Computed properties of Hf2Al2NbN5 (R-3m)

This crystal was derived from Hf2Ti2NbN5 (R-3m; itself made from HfN by substitution) by replacing Ti by Al.

Method
Structure relaxed by r2SCAN in our DFT code. Relaxed separately: PBEsol (our DFT code) and the machine-learned potential PET-OMat-S.

Computing times, on virtual CPUs of a shared AMD EPYC server
Method | k-points | One run
r2SCAN (our DFT code) | 12×12×12 | 2.5 min on 1 CPU
r2SCAN (VASP) | 12×12×12 | not given
PBEsol (our DFT code) | 12×12×12 | 61 s on 1 CPU
TM (VASP) | 12×12×12 | not given
r2SCAN+SOC (our DFT code) | 12×12×12 | 2.8 min on 2 CPUs
HSE06 (our DFT code) | 11×11×11 | 51 s on 16 CPUs
HISS (our DFT code) | 11×11×11 | 52 s on 16 CPUs
PET-OMat-S | n/a | under 1 s on 1 CPU
One run is the wall time to compute the 10-atom cell from scratch, at fixed geometry with those k-points, plus any analysis of its bands, orbitals and charges, which differs between methods.

The density of states is a broadened average over interpolated bands, and can be 20% or more from the value at the Fermi level itself.

Structure
data_Hf2Al2NbN5
_symmetry_space_group_name_H-M 'R-3m'
_symmetry_Int_Tables_number 166
_cell_length_a 3.051
_cell_length_b 3.051
_cell_length_c 38.016
_cell_angle_alpha 90
_cell_angle_beta 90
_cell_angle_gamma 120
loop_
_atom_site_label
_atom_site_fract_x
_atom_site_fract_y
_atom_site_fract_z
N1 0 0 0.3931
N2 0 0 0.2022
N3 0 0 0
Al1 0 0 0.3028
Nb1 0 0 0.5
Hf1 0 0 0.098

Stability
At 0 K, PBEsol finds no imaginary vibration at the zone centre, though PET-OMat-S finds it unstable, with imaginary vibration in a supercell of 40 atoms (down to 140i cm⁻¹).

Properties
Formation energy (eV/atom): r2SCAN gives −1.443, PBEsol gives −1.429, PET-OMat-S gives −1.318
Volume per atom (Å³): r2SCAN gives 10.22, PBEsol gives 10.11, PET-OMat-S gives 10.39
Bulk modulus (GPa): PET-OMat-S gives 241
Density of states at E_F (states/eV per atom): r2SCAN gives 0.17, PBEsol gives 0.17
Highest phonon at Γ (cm⁻¹): PBEsol gives 725, PET-OMat-S gives 693

It has no band gap in r2SCAN, and the states at the Fermi level are mainly Hf d and Nb d. It has none in HSE06 or HISS either.